Tetragonal Ba2NiO2F2 from first principles

Ba2NiO2F2 was derived from Ba2PdO2F2 (I4/mmm) by replacing Pd by Ni.

How was it computed?
VASP relaxed the cell in r2SCAN, with PBE PAW potentials (O, F, Ni, Ba_sv_GW), a 520 eV cutoff, Gaussian smearing of 0.1 eV. That geometry also served for AM05+U (VASP; U = 6.4 eV on Ni d). A copy was also relaxed with PBEsol (GPAW).

Computing times, on virtual CPUs of a shared Intel Xeon server
Method | k-points | One run
r2SCAN (VASP) | 9×9×9 | not given
r2SCAN (GPAW) | 9×9×9 | 20 min on 8 CPUs
PBEsol (GPAW) | 9×9×9 | 5.6 min on 8 CPUs
AM05+U (VASP) | 9×9×9 | not given
r2SCAN+SOC (VASP) | 9×9×9 | not given
SCAN+rVV10 (VASP) | 9×9×9 | not given
revTPSS (VASP) | 9×9×9 | not given
RPA@r2SCAN (VASP) | n/a | not given
PBEsol+DMFT (w2dynamics) | 10×10×10 | not given
One run is the wall time to compute the 7-atom cell from scratch, at fixed geometry with those k-points, plus any analysis of its bands, orbitals and charges, which differs between methods. The RPA's time for a cell covers about twenty starts of its program, on the primitive cell and several k-meshes, which count as one run. DMFT's k-points and times are for primitive cells, which can have fewer atoms, and one run covers its bands and all the iterations of its loop.

A machine-learned potential finds that this structure, once disturbed, distorts and gains at least 38 meV per atom. r2SCAN tends to overstate a metal's moments. r2SCAN often misses the gap of magnetic compounds like this one. The density of states is a broadened average over interpolated bands, and can be 20% or more from the value at the Fermi level itself. The spins were started parallel, and another order may lie lower. A review of the runs doubts the band gap, spin moment per atom and density of states from AM05+U (VASP), as the run may have ended in a false, metastable or unconverged electronic or spin state.

Where are the atoms?
{"space_group": "I4/mmm (No. 139)", "abc_angstrom": [4.024, 4.024, 14.312], "angles": [90, 90, 90], "sites": [["O", "4c", 0, 0.5, 0], ["F", "4d", 0, 0.5, 0.25], ["Ni", "2a", 0, 0, 0], ["Ba", "4e", 0, 0, 0.3666]]}

What is known of its stability?
At 0 K, the machine-learned potential SevenNet-l3i5 finds no imaginary vibration in a supercell of 28 atoms. The RPA's numerical error is about 5 meV per atom in a crystal with a clear gap and 15 in one without (40 in a magnetic metal), or at times three times that, so it doesn't resolve smaller differences. Its formation energies count from magnetic elements whose own energies can be 0.1 to 0.2 eV per atom off. In RPA@r2SCAN (VASP), at the r2SCAN geometry, this crystal's formation energy from the elements is −2.775 eV/atom.

What does the calculation predict?
Property | r2SCAN | PBEsol | AM05+U
Formation energy (eV/atom) | −2.840 | −2.542 | n/a
Spin moment per atom (μB) | 0.17 | 0.16 | 0.11
Volume per atom (Å³) | 16.55 | 16.17 | n/a
Density of states at E_F (states/eV per atom) | 0.27 | 0.51 | 0.46

It has no band gap in r2SCAN, and the states at the Fermi level are mainly Ni d. The machine-learned potential SevenNet-l3i5 disagrees on the volume per atom, giving 17.78 Å³. The hybrid HSE06 in the program VASP has no result, as it failed a test of convergence. Dynamical mean-field theory (PBEsol+DMFT in w2dynamics; U = 8.9 eV and J = 0.93 eV on Ni d; a static U of 12 eV on F p and 8 eV on O p) describes the paramagnet at 600 K. Such results depend on U and J, and a gap is typically 0.6 eV off. The paramagnet is an insulator, whose states are 53% Ni d just below the gap and 61% just above. It has a gap of about 1.8 eV and unscreened d moments of up to 1.8 μB.